Relaxed structures: Bi3SbSe2Te4

One point defect at a time was put into a sheet of Bi3SbSe2Te4: Te-on-Bi antisite (site 2 of 3); Te vacancy (next to 1 Bi and 2 Sb). The perfect cell has 20 atoms. Its lattice was held, and the atoms relaxed.

A sheet of Bi3SbSe2Te4, relaxed in PBEsol (GPAW):
20
Lattice="0 -8.4685 0 7.3487 4.2342 0 0 0 20.3709" pbc="T T F"
Te 1.153 -6.351 6.507
Te 4.963 -4.234 6.536
Te 1.153 -2.117 6.507
Te 4.963 0 6.536
Sb 6.135 -2.117 8.246
Sb 6.135 2.117 8.246
Bi 2.439 -4.234 8.271
Bi 2.439 0 8.271
Te 7.317 -4.234 10.262
Te 3.704 -2.117 10.291
Te 7.317 0 10.262
Te 3.704 2.117 10.291
Bi 1.229 -6.351 12.325
Bi 1.229 -2.117 12.325
Bi 4.899 -4.234 12.395
Bi 4.899 0 12.395
Se 2.441 -4.234 13.836
Se 2.441 0 13.836
Se 6.138 -2.117 13.857
Se 6.138 2.117 13.857

A neutral Te-on-Bi antisite (site 2 of 3) in a sheet of Bi3SbSe2Te4, 20-atom cell, spin-polarized, relaxed in PBEsol (GPAW):
20
Lattice="0 -8.4685 0 7.3487 4.2342 0 0 0 20.3709" pbc="T T F"
Te 1.152 -6.351 6.51
Te 1.164 -2.117 6.542
Te 4.957 -4.214 6.572
Te 4.957 -0.02 6.572
Bi 2.439 -4.234 8.275
Sb 6.13 -2.117 8.251
Bi 2.439 0 8.275
Sb 6.128 2.117 8.252
Te 7.33 -4.218 10.308
Te 3.703 -2.117 10.295
Te 7.33 -0.016 10.308
Te 3.68 2.117 10.341
Te 1.226 -6.351 12.281
Bi 1.22 -2.117 12.317
Bi 4.905 -4.242 12.386
Bi 4.905 0.008 12.386
Se 2.401 -4.302 13.764
Se 6.237 -2.117 13.785
Se 2.401 0.067 13.764
Se 6.133 2.117 13.861

A neutral Te vacancy (next to 1 Bi and 2 Sb) in a sheet of Bi3SbSe2Te4, 20-atom cell, relaxed in PBEsol (GPAW):
19
Lattice="0 -8.4685 0 7.3487 4.2342 0 0 0 20.3709" pbc="T T F"
Te 1.128 -6.4 6.561
Te 4.988 -4.234 6.602
Te 1.128 -2.068 6.561
Bi 2.412 -4.234 8.204
Bi 2.648 0 8.219
Sb 6.088 -2.086 8.309
Sb 6.088 2.086 8.309
Te 0.002 0 10.125
Te 3.669 -6.336 10.297
Te 3.669 -2.132 10.297
Te 7.323 0 10.285
Bi 1.226 -6.342 12.36
Bi 4.933 -4.234 12.368
Bi 1.226 -2.127 12.36
Bi 4.879 0 12.366
Se 2.454 -4.234 13.814
Se 6.116 -2.111 13.839
Se 2.433 0 13.835
Se 6.116 2.111 13.839
